TiNi3In2 (P4/mmm)

TiNi3In2 was derived from TiNi3Zn2 (P4/mmm) by replacing Zn by In.

Structure relaxed by r2SCAN in our DFT code. Relaxed separately: PBEsol (our DFT code).

Computing times, on virtual CPUs of a shared AMD EPYC server
Method | k-points | One run
r2SCAN (our DFT code) | 13×13×4 | 51 s on 1 CPU
PBEsol (our DFT code) | 13×13×4 | 36 s on 1 CPU
MGGAC (VASP) | 13×13×4 | not given
r2SCAN+SOC (our DFT code) | 13×13×4 | 91 s on 1 CPU
One run is the wall time to compute the 6-atom cell from scratch, at fixed geometry with those k-points, plus any analysis of its bands, orbitals and charges, which differs between methods.

The properties listed below are for a state with no moment on Ni. The plasma energy is the unscreened one, from the bands' slopes on the Fermi surface, which was sampled on a fine grid of its own, and not on the k-mesh. It is not the plasmon's energy, which is shifted by transitions between bands. Among metals that have been measured, Drude fits to optical data mostly come within 10% of such values for simple and noble metals. They are up to about 40% lower for transition metals and their compounds, and lower still for strongly correlated ones. The mean over directions is a root mean square, and can be far from the value in any one direction: here the values in the basal plane and along c differ by a factor of up to 2.4. The resistivity is only the part that phonons cause in a perfect, ordered crystal, by the Boltzmann equation with harmonic phonons and no thermal expansion. In tests, half of 74 compounds measured 1.1 to 2 times r2SCAN's value, or 1.2 to 2.1 times PBEsol's, in part from their defects. A quarter measured more, carbides often several times as much, and a few about a third less than was computed. The mean over directions is the inverse of the mean conductivity, and is near a polycrystal's value.

Tetragonal, P4/mmm (No. 123), with a = 3.095 Å, c = 9.113 Å
Ti 1a (0, 0, 0)
Ni 1d (1/2, 1/2, 1/2), 2h (1/2, 1/2, 0.142)
In 2g (0, 0, 0.326)

Formation energy (eV/atom): r2SCAN gives −0.269, PBEsol gives −0.282
Volume per atom (Å³): r2SCAN gives 14.55, PBEsol gives 14.34
Resistivity from phonons at 300 K (mean over directions), in μΩ cm: r2SCAN gives 22.9, PBEsol gives 23.4
Drude plasma energy (mean over directions), in eV: r2SCAN gives 4.19, PBEsol gives 4.11

It has no band gap in r2SCAN, and the states at the Fermi level are mainly Ni d and Ti d. The machine-learned potential MACE-MPA-0 has no result, as it relaxes the parent to another structure.

At 0 K, r2SCAN finds no imaginary vibration in a supercell of 300 atoms.